Relaxed structures: PtCu2Al6

The amount of Si in PtCu2Al6 was varied, by putting it in place of one Al atom (next to 1 Cu and 3 Pt) in cells of 36 and 9 atoms. In each cell the atoms and the lattice relaxed.

PtCu2Al6 (P-3m1), relaxed in revTPSS (VASP):
{"group": "P-3m1", "cell": {"a": 4.078, "c": 10.094}, "sites": [["Al", "2c", 0, 0, 0.2459], ["Al", "2d", "1/3", "2/3", 0.4083], ["Al", "2d", "1/3", "2/3", 0.9159], ["Cu", "2d", "1/3", "2/3", 0.1618], ["Pt", "1b", 0, 0, 0.5]]}

PtCu2Al6 (P-3m1), relaxed in PBE (CP2K):
{"group": "P-3m1", "cell": {"a": 4.128, "c": 10.197}, "sites": [["Al", "2c", 0, 0, 0.2474], ["Al", "2d", "1/3", "2/3", 0.4104], ["Al", "2d", "1/3", "2/3", 0.9156], ["Cu", "2d", "1/3", "2/3", 0.1626], ["Pt", "1b", 0, 0, 0.5]]}

Si substituting for Al (next to 1 Cu and 3 Pt) in PtCu2Al6 (P-3m1), 4.17% Si, relaxed in PBEsol (VASP):
{"group": "P3m1", "cell": {"a": 8.156, "c": 10.065}, "sites": [["Al", "1a", 0, 0, 0.919], ["Al", "1b", "1/3", "2/3", 0.2466], ["Al", "1b", "1/3", "2/3", 0.7556], ["Al", "1c", "2/3", "1/3", 0.082], ["Al", "1c", "2/3", "1/3", 0.5852], ["Al", "3d", 0.167, 0.3339, 0.0845], ["Al", "3d", 0.1674, 0.3348, 0.5921], ["Al", "3d", 0.3334, 0.1667, 0.2456], ["Al", "3d", 0.3339, 0.167, 0.7527], ["Al", "3d", 0.5004, 0.0008, 0.4106], ["Al", "3d", 0.5005, 0.0009, 0.9156], ["Cu", "1a", 0, 0, 0.168], ["Cu", "1c", "2/3", "1/3", 0.835], ["Cu", "3d", 0.1663, 0.3326, 0.8388], ["Cu", "3d", 0.5001, 0.0003, 0.1626], ["Pt", "1b", "1/3", "2/3", 0.5006], ["Pt", "3d", 0.3256, 0.1628, 0.4976], ["Si", "1a", 0, 0, 0.4079]]}

Si substituting for Al (next to 1 Cu and 3 Pt) in PtCu2Al6 (P-3m1), 4.17% Si, relaxed in PBE (CP2K):
{"group": "P3m1", "cell": {"a": 8.247, "c": 10.167}, "sites": [["Al", "1a", 0, 0, 0.9188], ["Al", "1b", "1/3", "2/3", 0.2475], ["Al", "1b", "1/3", "2/3", 0.7543], ["Al", "1c", "2/3", "1/3", 0.0824], ["Al", "1c", "2/3", "1/3", 0.584], ["Al", "3d", 0.1668, 0.3337, 0.0847], ["Al", "3d", 0.1674, 0.3347, 0.5906], ["Al", "3d", 0.3337, 0.1669, 0.2467], ["Al", "3d", 0.334, 0.167, 0.7515], ["Al", "3d", 0.5004, 0.0007, 0.9153], ["Al", "3d", 0.5004, 0.0008, 0.4118], ["Cu", "1a", 0, 0, 0.169], ["Cu", "1c", "2/3", "1/3", 0.8354], ["Cu", "3d", 0.1664, 0.3329, 0.8379], ["Cu", "3d", 0.5001, 0.0001, 0.1629], ["Pt", "1b", "1/3", "2/3", 0.5004], ["Pt", "3d", 0.3262, 0.1631, 0.4978], ["Si", "1a", 0, 0, 0.4102]]}

Si substituting for Al (next to 1 Cu and 3 Pt) in PtCu2Al6 (P-3m1), 16.7% Si, relaxed in PBEsol (VASP):
9
Lattice="3.5225 2.0337 0.0116 -3.5225 2.0337 -0.0116 -0.0329 0 9.9557" pbc="T T T"
Al 1.171 2.034 0.835
Cu -1.18 2.034 1.681
Al -0.008 0 2.433
Si -1.188 2.034 4.101
Pt -0.016 0 4.928
Al 1.155 2.034 5.853
Al -0.025 0 7.502
Cu 1.147 2.034 8.338
Al -1.204 2.034 9.13

Si substituting for Al (next to 1 Cu and 3 Pt) in PtCu2Al6 (P-3m1), 16.7% Si, relaxed in revTPSS (VASP):
9
Lattice="3.5193 2.0319 0.0116 -3.5193 2.0319 -0.0116 -0.0329 0 9.9513" pbc="T T T"
Al 1.17 2.032 0.835
Cu -1.179 2.032 1.68
Al -0.008 0 2.431
Si -1.187 2.032 4.097
Pt -0.016 0 4.924
Al 1.154 2.032 5.852
Al -0.025 0 7.5
Cu 1.146 2.032 8.334
Al -1.203 2.032 9.127

Si substituting for Al (next to 1 Cu and 3 Pt) in PtCu2Al6 (P-3m1), 16.7% Si, relaxed in PBE (CP2K):
9
Lattice="3.5596 2.0552 0.0118 -3.5596 2.0552 -0.0118 -0.0333 0 10.0623" pbc="T T T"
Al 1.184 2.055 0.848
Cu -1.192 2.055 1.691
Al -0.008 0 2.467
Si -1.2 2.055 4.156
Pt -0.016 0 4.984
Al 1.167 2.055 5.909
Al -0.025 0 7.573
Cu 1.159 2.055 8.427
Al -1.217 2.055 9.225
